Relaxed structures: SnGe7Si4

In SnGe7Si4, every Si atom was replaced by C or Pb. Each began in the structure of SnGe7Si4, and the atoms and the lattice relaxed within its symmetry.

SnGe7C4 (P3m1), relaxed in PBEsol (GPAW):
{"group": "P3m1", "cell": {"a": 3.511, "c": 17.891}, "sites": [["C", "1b", "1/3", "2/3", 0.3518], ["C", "1b", "1/3", "2/3", 0.8015], ["C", "1c", "2/3", "1/3", 0.2061], ["C", "1c", "2/3", "1/3", 0.5163], ["Ge", "1b", "1/3", "2/3", 0.0358], ["Ge", "1b", "1/3", "2/3", 0.173], ["Ge", "1b", "1/3", "2/3", 0.6899], ["Ge", "1c", "2/3", "1/3", 0.3181], ["Ge", "1c", "2/3", "1/3", 0.6267], ["Ge", "1c", "2/3", "1/3", 0.8348], ["Ge", "1c", "2/3", "1/3", 0.9717], ["Sn", "1b", "1/3", "2/3", 0.4742]]}
